Relaxed structures: Nb4AsP3

In Nb4AsP3, one As atom in 4 (site 1 of 2) was replaced by C, Sb or Te. All runs used one cell of 32 atoms, in which the atoms and the lattice relaxed.

Nb4AsP3 (Cm), relaxed in r2SCAN:
{"group": "Cm", "cell": {"a": 15.322, "b": 3.377, "c": 12.019, "beta": 122.62}, "sites": [["As", "2a", 0.0845, 0.5, 0.7518], ["As", "2a", 0.3324, 0, 0.5], ["Nb", "2a", 0.1254, 0, 0.6205], ["Nb", "2a", 0.1255, 0.5, 0.1262], ["Nb", "2a", 0.1829, 0.5, 0.4344], ["Nb", "2a", 0.1911, 0, 0.9437], ["Nb", "2a", 0.3749, 0, 0.8754], ["Nb", "2a", 0.3761, 0.5, 0.3717], ["Nb", "2a", 0.4366, 0.5, 0.6922], ["Nb", "2a", 0.4373, 0, 0.1864], ["P", "2a", 0.0197, 0.5, 0.4357], ["P", "2a", 0.0215, 0, 0.9402], ["P", "2a", 0.082, 0, 0.2489], ["P", "2a", 0.27, 0.5, 0.6872], ["P", "2a", 0.2712, 0, 0.1888], ["P", "2a", 0.334, 0.5, 0.001]]}

Nb4AsP3 (Cm), relaxed in PBEsol:
{"group": "Cm", "cell": {"a": 15.158, "b": 3.358, "c": 11.857, "beta": 122.26}, "sites": [["As", "2a", 0.0845, 0.5, 0.7521], ["As", "2a", 0.3323, 0, 0.5003], ["Nb", "2a", 0.1254, 0, 0.6202], ["Nb", "2a", 0.1256, 0.5, 0.126], ["Nb", "2a", 0.1829, 0.5, 0.4342], ["Nb", "2a", 0.1912, 0, 0.9435], ["Nb", "2a", 0.375, 0, 0.8751], ["Nb", "2a", 0.3762, 0.5, 0.3715], ["Nb", "2a", 0.4367, 0.5, 0.692], ["Nb", "2a", 0.4374, 0, 0.1862], ["P", "2a", 0.0196, 0.5, 0.4359], ["P", "2a", 0.0215, 0, 0.9406], ["P", "2a", 0.0818, 0, 0.249], ["P", "2a", 0.2699, 0.5, 0.6874], ["P", "2a", 0.2712, 0, 0.1892], ["P", "2a", 0.334, 0.5, 0.0011]]}

C substituting for As (site 1 of 2) in Nb4AsP3 (Cm), 1 in 4, relaxed in r2SCAN:
32
Lattice="0 -6.6911 -0.0004 7.6124 -1.6728 -0.0061 1.1864 1.6733 10.0553" pbc="T T T"
P 5.121 -1.673 -0.002
Nb 1.096 -5.022 1.26
Nb 1.09 -1.669 1.274
P 2.921 -6.694 1.84
P 2.913 -3.343 1.842
Nb 5.454 -6.683 1.867
Nb 5.447 -3.353 1.879
P 7.258 -5.018 2.507
P 7.25 -1.673 2.517
Nb 3.332 -5.004 3.714
Nb 3.331 -1.687 3.722
P 5.091 -6.688 4.387
Nb 7.6 -6.68 4.38
Nb 7.594 -3.357 4.387
P 5.106 -3.347 4.439
As 1.853 0 4.977
As 1.876 -3.346 5.107
Nb 5.458 -5.125 6.333
Nb 5.449 -1.562 6.334
P 7.351 -6.694 6.923
P 7.303 -3.34 6.902
Nb 2.327 -5.155 6.988
Nb 2.316 -1.539 6.989
C 4.069 -0.001 7.541
As 4.058 -3.343 7.565
Nb 7.704 -5.007 8.795
Nb 7.692 -1.683 8.799
Nb 4.445 -5.148 9.361
Nb 4.44 -1.541 9.362
P 1.902 -5.028 9.452
P 1.899 -1.663 9.457
P 6.202 -3.344 10.022

C substituting for As (site 1 of 2) in Nb4AsP3 (Cm), 1 in 4, relaxed in PBEsol:
32
Lattice="0.0001 -6.652 -0.0004 7.5326 -1.6631 0.0247 1.2146 1.6635 9.9659" pbc="T T T"
P 5.068 -1.664 0.024
Nb 1.093 -4.993 1.25
Nb 1.086 -1.659 1.266
P 2.897 -6.655 1.836
P 2.889 -3.323 1.836
Nb 5.407 -6.643 1.868
Nb 5.4 -3.335 1.883
P 7.19 -4.989 2.513
P 7.18 -1.663 2.525
Nb 3.312 -4.973 3.689
Nb 3.313 -1.678 3.696
P 5.051 -6.649 4.364
Nb 7.541 -6.639 4.366
P 5.066 -3.328 4.425
Nb 7.535 -3.34 4.373
As 1.848 -0.001 4.937
As 1.875 -3.326 5.078
Nb 5.43 -5.096 6.294
Nb 5.422 -1.553 6.292
P 7.307 -6.655 6.889
Nb 2.334 -5.128 6.93
P 7.25 -3.32 6.868
Nb 2.321 -1.527 6.931
As 4.043 -3.323 7.514
C 4.061 -0.001 7.484
Nb 7.664 -4.976 8.741
Nb 7.649 -1.675 8.747
Nb 4.437 -5.12 9.289
Nb 4.433 -1.529 9.29
P 1.915 -4.999 9.375
P 1.915 -1.652 9.381
P 6.166 -3.325 9.953

Sb substituting for As (site 1 of 2) in Nb4AsP3 (Cm), 1 in 4, relaxed in r2SCAN:
32
Lattice="0 -6.7951 0 7.6902 -1.6988 -0.0078 1.1963 1.6988 10.1627" pbc="T T T"
P 5.167 -5.097 0.023
P 5.115 -1.699 0.011
Nb 1.109 -5.095 1.288
Nb 1.112 -1.701 1.28
P 2.941 -6.794 1.944
Nb 5.52 -6.799 1.892
P 2.945 -3.399 1.942
Nb 5.523 -3.393 1.885
P 7.335 -5.096 2.518
P 7.341 -1.699 2.514
Nb 3.372 -5.103 3.786
Nb 3.372 -1.692 3.781
P 5.172 -6.796 4.417
Nb 7.682 -6.8 4.398
P 5.164 -3.396 4.392
Nb 7.684 -3.393 4.394
As 1.851 -3.397 5.041
As 1.858 0 5.101
Nb 5.624 -5.05 6.252
Nb 5.628 -1.744 6.254
P 7.36 -6.793 6.966
Nb 2.164 -5.035 7.016
P 7.382 -3.399 6.981
Nb 2.17 -1.76 7.016
As 4.116 -3.399 7.631
Sb 4.104 0.001 7.65
Nb 7.766 -5.102 8.894
Nb 7.774 -1.693 8.89
P 1.916 -5.089 9.553
Nb 4.513 -5.033 9.65
Nb 4.515 -1.761 9.648
P 1.918 -1.706 9.551

Sb substituting for As (site 1 of 2) in Nb4AsP3 (Cm), 1 in 4, relaxed in PBEsol:
32
Lattice="-0.0001 -6.7598 0.0002 7.606 -1.6898 0.0224 1.2231 1.6897 10.0679" pbc="T T T"
P 5.114 -5.07 0.045
P 5.057 -1.69 0.031
Nb 1.106 -5.068 1.279
Nb 1.109 -1.693 1.269
P 2.913 -6.759 1.942
Nb 5.468 -6.765 1.893
P 2.917 -3.381 1.94
Nb 5.472 -3.375 1.885
P 7.261 -5.069 2.523
P 7.268 -1.69 2.519
Nb 3.352 -5.077 3.761
Nb 3.352 -1.683 3.757
P 5.129 -6.761 4.399
Nb 7.618 -6.765 4.383
P 5.121 -3.378 4.371
Nb 7.621 -3.374 4.38
As 1.846 -3.38 4.998
As 1.855 0 5.063
Nb 5.587 -5.024 6.21
Nb 5.592 -1.736 6.212
P 7.3 -6.758 6.928
P 7.324 -3.382 6.943
Nb 2.17 -5.007 6.953
Nb 2.178 -1.753 6.953
As 4.099 -3.381 7.576
Sb 4.084 0.001 7.597
Nb 7.719 -5.076 8.833
Nb 7.729 -1.683 8.829
P 1.932 -5.062 9.47
P 1.933 -1.699 9.467
Nb 4.504 -5.006 9.572
Nb 4.506 -1.754 9.569

Te substituting for As (site 1 of 2) in Nb4AsP3 (Cm), 1 in 4, relaxed in r2SCAN:
32
Lattice="0.0001 -6.7952 -0.0001 7.6907 -1.6989 -0.0128 1.1897 1.6989 10.1608" pbc="T T T"
P 5.162 -5.096 0.018
P 5.12 -1.699 0.015
Nb 1.112 -5.095 1.288
Nb 1.114 -1.7 1.276
P 2.941 -6.794 1.944
Nb 5.517 -6.797 1.886
P 2.945 -3.399 1.944
Nb 5.519 -3.396 1.882
P 7.336 -5.095 2.511
P 7.339 -1.7 2.509
Nb 3.374 -5.103 3.783
Nb 3.375 -1.693 3.778
P 5.176 -6.796 4.402
Nb 7.681 -6.798 4.391
P 5.165 -3.397 4.388
Nb 7.681 -3.395 4.391
As 1.851 -3.397 5.042
As 1.852 -0.001 5.093
Nb 5.625 -5.052 6.243
Nb 5.629 -1.743 6.243
P 7.365 -6.793 6.956
Nb 2.157 -5.037 7.021
P 7.376 -3.399 6.973
Nb 2.161 -1.758 7.021
As 4.111 -3.398 7.629
Te 4.1 0.001 7.645
Nb 7.759 -5.102 8.881
Nb 7.77 -1.694 8.88
P 1.901 -5.083 9.558
Nb 4.499 -5.037 9.65
Nb 4.501 -1.758 9.649
P 1.902 -1.712 9.555

Te substituting for As (site 1 of 2) in Nb4AsP3 (Cm), 1 in 4, relaxed in PBEsol:
32
Lattice="0.0002 -6.754 -0.0002 7.6099 -1.6887 0.0133 1.2116 1.6888 10.0697" pbc="T T T"
P 5.111 -5.065 0.037
P 5.065 -1.689 0.032
Nb 1.108 -5.064 1.279
Nb 1.11 -1.69 1.265
P 2.913 -6.753 1.939
Nb 5.467 -6.757 1.885
P 2.917 -3.378 1.94
Nb 5.47 -3.375 1.88
P 7.264 -5.064 2.514
P 7.267 -1.69 2.511
Nb 3.353 -5.072 3.758
Nb 3.354 -1.682 3.753
P 5.133 -6.754 4.381
Nb 7.618 -6.758 4.374
P 5.122 -3.376 4.365
Nb 7.618 -3.374 4.374
As 1.846 -3.376 5.001
As 1.848 -0.001 5.055
Nb 5.586 -5.023 6.202
Nb 5.591 -1.73 6.202
P 7.307 -6.752 6.916
P 7.319 -3.378 6.934
Nb 2.163 -5.006 6.96
Nb 2.167 -1.748 6.96
As 4.093 -3.377 7.575
Te 4.08 0.001 7.592
Nb 7.709 -5.071 8.82
Nb 7.722 -1.683 8.819
P 1.912 -5.051 9.478
P 1.912 -1.702 9.475
Nb 4.487 -5.006 9.571
Nb 4.488 -1.747 9.571
